Computed properties of Ag2PbSiS2Se2 (Fmm2)

This crystal was built from Ag2CdSiS2Se2 (Fmm2) by replacing Cd by Pb.

How was it computed?
We optimised the atoms and lattice with plane-wave HSE06 in our DFT code, keeping the symmetry. For comparison we relaxed it with r2SCAN (our DFT code) and the machine-learned potential PET-OMAD-S.

Computing times, on virtual CPUs of a shared AMD EPYC server
Method | k-points | One run
HSE06 (our DFT code) | 5×5×5 | 83 s on 4 CPUs
r2SCAN (our DFT code) | 5×5×5 | 70 s on 1 CPU
SCAN (VASP) | 5×5×5 | not given
TASK (GPAW) | 5×5×5 | not given
DD-RSH-CAM+SOC (our DFT code) | 3×3×3 | 2.9 min on 4 CPUs
PET-OMAD-S | n/a | under 1 s on 1 CPU
One run is the wall time to compute the 8-atom cell from scratch, at fixed geometry with those k-points, plus any analysis of its bands, orbitals and charges, which differs between methods. One run of DD-RSH-CAM+SOC (our DFT code) leaves out the run for its permittivity.

The cell's proportions changed by 27% as it relaxed. Spin-orbit coupling is left out of the properties listed below, though the crystal holds Pb. The formation energy's elemental references include the S8 molecule.

Where are the atoms?
The crystal is orthorhombic (Fmm2). Its primitive cell in extended XYZ format, in Å:
8
Lattice="0 3.9863 5.4896 4.6021 0 5.4896 4.6021 3.9863 0" pbc="T T T"
Si 4.602 3.986 2.848
S 2.843 3.986 4.011
S 6.361 3.986 4.011
Se 4.602 1.825 6.932
Se 4.602 6.148 6.932
Ag 6.903 5.979 5.577
Ag 2.301 1.993 0.087
Pb 4.602 3.986 8.859

What does the calculation predict?
Property | HSE06 | r2SCAN | PET-OMAD-S
Band gap (eV) | 1.88 | 1.34 | n/a
Formation energy (eV/atom) | −0.474 | −0.484 | −0.371
Volume per atom (Å³) | 25.18 | 24.84 | 24.06
Bulk modulus (GPa) | n/a | n/a | 50
Harmonic-mean electron mass (m_e) | n/a | 0.331 | n/a
Harmonic-mean hole mass (m_e) | n/a | 0.61 | n/a

In HSE06 the gap is direct. Local-orbital LDA in the program SIESTA disagrees on the band gap, giving 0.82 eV.

What is known of its stability?
At 0 K, HSE06 finds no imaginary vibration at the zone centre, though PBEsol in our DFT code finds a vibration that is very soft or unstable.